Relaxed structures: PtAgCuAl3

One point defect at a time was put into PtAgCuAl3: Al vacancy (site 1 of 3); Al-on-Cu antisite; Pt-on-Ag antisite. The perfect cell has 24 atoms. Its lattice was held, and the atoms relaxed.

PtAgCuAl3 (Pmm2), relaxed in r2SCAN+SOC:
{"group": "Pmm2", "cell": {"a": 4.152, "b": 4.166, "c": 5.924}, "sites": [["Ag", "1c", 0.5, 0, 0.772], ["Al", "1b", 0, 0.5, 0.2392], ["Al", "1b", 0, 0.5, 0.7463], ["Al", "1c", 0.5, 0, 0.25], ["Cu", "1a", 0, 0, 0.0151], ["Pt", "1d", 0.5, 0.5, 0.4774]]}

A neutral Al vacancy (site 1 of 3) in PtAgCuAl3 (Pmm2), 24-atom cell, relaxed in r2SCAN:
23
Lattice="0 8.3331 0 8.3114 0 0 4.1557 -4.1665 -5.9274" pbc="T T T"
Cu 4.165 0 -5.841
Cu 8.302 0 -5.841
Cu 4.133 4.167 -5.827
Cu 8.334 4.167 -5.827
Al 4.131 -2.087 -4.506
Al 8.336 -2.087 -4.506
Al 6.234 0 -4.451
Al 4.131 2.087 -4.506
Al 8.336 2.087 -4.506
Al 6.234 4.167 -4.469
Al 10.389 0 -4.4
Pt 6.234 -2.089 -3.1
Pt 10.389 -2.093 -3.112
Pt 6.234 2.089 -3.1
Pt 10.389 2.093 -3.112
Al 4.154 2.09 -1.502
Al 8.313 2.09 -1.502
Al 4.154 6.244 -1.502
Al 8.313 6.244 -1.502
Ag 2.078 4.167 -1.376
Ag 2.078 0 -1.349
Ag 6.234 0 -1.347
Ag 6.234 4.167 -1.333

A neutral Al vacancy (site 1 of 3) in PtAgCuAl3 (Pmm2), 24-atom cell, relaxed in PBEsol:
23
Lattice="0 8.3029 0 8.2783 0 0 4.1392 -4.1514 -5.9084" pbc="T T T"
Cu 4.134 0 -5.804
Cu 8.284 0 -5.804
Cu 4.092 4.151 -5.826
Cu 8.326 4.151 -5.826
Al 4.105 -2.094 -4.492
Al 8.312 -2.094 -4.492
Al 4.105 2.094 -4.492
Al 8.312 2.094 -4.492
Al 6.209 4.151 -4.502
Al 6.209 0 -4.428
Al 10.348 0 -4.352
Pt 6.209 -2.101 -3.099
Pt 10.348 -2.117 -3.086
Pt 6.209 2.101 -3.099
Pt 10.348 2.117 -3.086
Al 4.139 2.087 -1.492
Al 8.279 2.087 -1.492
Al 4.139 6.216 -1.492
Al 8.279 6.216 -1.492
Ag 2.07 0 -1.361
Ag 6.209 0 -1.396
Ag 2.07 4.151 -1.331
Ag 6.209 4.151 -1.329

A neutral Al vacancy (site 1 of 3) in PtAgCuAl3 (Pmm2), 24-atom cell, relaxed in r2SCAN+SOC:
23
Lattice="0 8.3325 0 8.304 0 0 4.152 -4.1662 -5.9238" pbc="T T T"
Cu 4.162 0 -5.838
Cu 8.294 0 -5.838
Cu 4.128 4.166 -5.823
Cu 8.328 4.166 -5.823
Al 4.128 -2.086 -4.501
Al 8.328 -2.086 -4.501
Al 4.128 2.086 -4.501
Al 8.328 2.086 -4.501
Al 6.228 4.166 -4.459
Al 6.228 0 -4.444
Al 10.38 0 -4.392
Pt 6.228 -2.088 -3.096
Pt 10.38 -2.094 -3.108
Pt 6.228 2.088 -3.096
Pt 10.38 2.094 -3.108
Al 4.15 2.09 -1.506
Al 8.306 2.09 -1.506
Al 4.15 6.242 -1.506
Al 8.306 6.242 -1.506
Ag 2.076 0 -1.351
Ag 6.228 0 -1.351
Ag 2.076 4.166 -1.38
Ag 6.228 4.166 -1.333

A neutral Al-on-Cu antisite in PtAgCuAl3 (Pmm2), 24-atom cell, relaxed in r2SCAN:
{"group": "Imm2", "cell": {"a": 8.311, "b": 8.333, "c": 11.855}, "sites": [["Ag", "4c", 0.2443, 0.5, 0.3854], ["Ag", "4c", 0.2483, 0, 0.3872], ["Al", "2a", 0, 0, 0.994], ["Al", "4c", 0.2423, 0.5, 0.6294], ["Al", "4c", 0.2491, 0, 0.6246], ["Al", "4d", 0, 0.2483, 0.3747], ["Al", "4d", 0, 0.2484, 0.6196], ["Al", "4d", 0, 0.2581, 0.1236], ["Al", "4d", 0, 0.2698, 0.8674], ["Cu", "2a", 0, 0, 0.5086], ["Cu", "2b", 0, 0.5, 0.0085], ["Cu", "2b", 0, 0.5, 0.5095], ["Pt", "8e", 0.2498, 0.2506, 0.2389]]}

A neutral Al-on-Cu antisite in PtAgCuAl3 (Pmm2), 24-atom cell, relaxed in PBEsol:
{"group": "Imm2", "cell": {"a": 8.278, "b": 8.303, "c": 11.817}, "sites": [["Ag", "4c", 0.2429, 0.5, 0.385], ["Ag", "4c", 0.2481, 0, 0.3869], ["Al", "2a", 0, 0, 0.9919], ["Al", "4c", 0.2426, 0.5, 0.6293], ["Al", "4c", 0.2491, 0, 0.6241], ["Al", "4d", 0, 0.2481, 0.3754], ["Al", "4d", 0, 0.2481, 0.6198], ["Al", "4d", 0, 0.2572, 0.1233], ["Al", "4d", 0, 0.2726, 0.8675], ["Cu", "2a", 0, 0, 0.5085], ["Cu", "2b", 0, 0.5, 0.0088], ["Cu", "2b", 0, 0.5, 0.51], ["Pt", "8e", 0.2496, 0.2508, 0.2395]]}

A neutral Al-on-Cu antisite in PtAgCuAl3 (Pmm2), 24-atom cell, relaxed in r2SCAN+SOC:
{"group": "Imm2", "cell": {"a": 8.304, "b": 8.332, "c": 11.848}, "sites": [["Ag", "4c", 0.2443, 0.5, 0.3852], ["Ag", "4c", 0.2483, 0, 0.387], ["Al", "2a", 0, 0, 0.9939], ["Al", "4c", 0.2424, 0.5, 0.6296], ["Al", "4c", 0.2492, 0, 0.6251], ["Al", "4d", 0, 0.2482, 0.3742], ["Al", "4d", 0, 0.2484, 0.6198], ["Al", "4d", 0, 0.258, 0.1239], ["Al", "4d", 0, 0.2698, 0.8671], ["Cu", "2a", 0, 0, 0.5085], ["Cu", "2b", 0, 0.5, 0.0084], ["Cu", "2b", 0, 0.5, 0.5093], ["Pt", "8e", 0.2498, 0.2505, 0.239]]}

A neutral Pt-on-Ag antisite in PtAgCuAl3 (Pmm2), 24-atom cell, relaxed in r2SCAN:
24
Lattice="0 8.3331 0 8.3114 0 0 4.1557 -4.1665 -5.9274" pbc="T T T"
Cu 4.163 0 -5.845
Cu 8.304 0 -5.845
Cu 4.157 4.167 -5.847
Cu 8.311 4.167 -5.847
Al 4.144 -2.08 -4.503
Al 8.323 -2.08 -4.503
Al 6.234 0 -4.526
Al 4.144 2.08 -4.503
Al 8.323 2.08 -4.503
Al 10.389 4.167 -4.458
Al 10.389 0 -4.427
Al 6.234 4.167 -4.443
Pt 6.234 -2.068 -3.108
Pt 10.389 -2.122 -3.084
Pt 6.234 2.068 -3.108
Pt 10.389 2.121 -3.084
Al 4.118 2.159 -1.489
Al 8.349 2.159 -1.489
Al 4.118 6.174 -1.489
Al 8.349 6.174 -1.489
Ag 2.078 0 -1.361
Ag 6.234 0 -1.358
Ag 6.234 4.167 -1.362
Pt 2.078 4.167 -1.312

A neutral Pt-on-Ag antisite in PtAgCuAl3 (Pmm2), 24-atom cell, relaxed in PBEsol:
24
Lattice="0 8.3029 0 8.2783 0 0 4.1392 -4.1514 -5.9084" pbc="T T T"
Cu 4.146 0 -5.828
Cu 8.272 0 -5.828
Cu 4.143 4.151 -5.833
Cu 8.274 4.151 -5.833
Al 4.128 -2.074 -4.489
Al 8.29 -2.074 -4.489
Al 6.209 0 -4.508
Al 4.128 2.074 -4.489
Al 8.29 2.074 -4.489
Al 10.348 4.151 -4.459
Al 10.348 0 -4.415
Al 6.209 4.151 -4.435
Pt 6.209 -2.061 -3.09
Pt 10.348 -2.117 -3.068
Pt 6.209 2.061 -3.09
Pt 10.348 2.117 -3.068
Al 4.109 2.14 -1.478
Al 8.309 2.14 -1.478
Al 4.109 6.163 -1.478
Al 8.309 6.163 -1.478
Ag 2.07 0 -1.367
Ag 6.209 0 -1.356
Ag 6.209 4.151 -1.36
Pt 2.07 4.151 -1.313

A neutral Pt-on-Ag antisite in PtAgCuAl3 (Pmm2), 24-atom cell, relaxed in r2SCAN+SOC:
24
Lattice="0 8.3325 0 8.304 0 0 4.152 -4.1662 -5.9238" pbc="T T T"
Cu 4.163 0 -5.846
Cu 8.293 0 -5.846
Cu 4.152 4.166 -5.843
Cu 8.304 4.166 -5.843
Al 4.138 -2.078 -4.498
Al 8.318 -2.078 -4.498
Al 6.228 0 -4.521
Al 4.138 2.078 -4.498
Al 8.318 2.078 -4.498
Al 10.38 0 -4.422
Al 6.228 4.166 -4.434
Al 10.38 4.166 -4.447
Pt 6.228 -2.067 -3.105
Pt 10.38 -2.122 -3.077
Pt 6.228 2.067 -3.105
Pt 10.38 2.122 -3.077
Al 4.118 2.158 -1.494
Al 8.338 2.158 -1.494
Al 4.118 6.174 -1.494
Al 8.338 6.174 -1.494
Ag 2.076 0 -1.359
Ag 6.228 0 -1.358
Ag 6.228 4.166 -1.363
Pt 2.076 4.166 -1.32
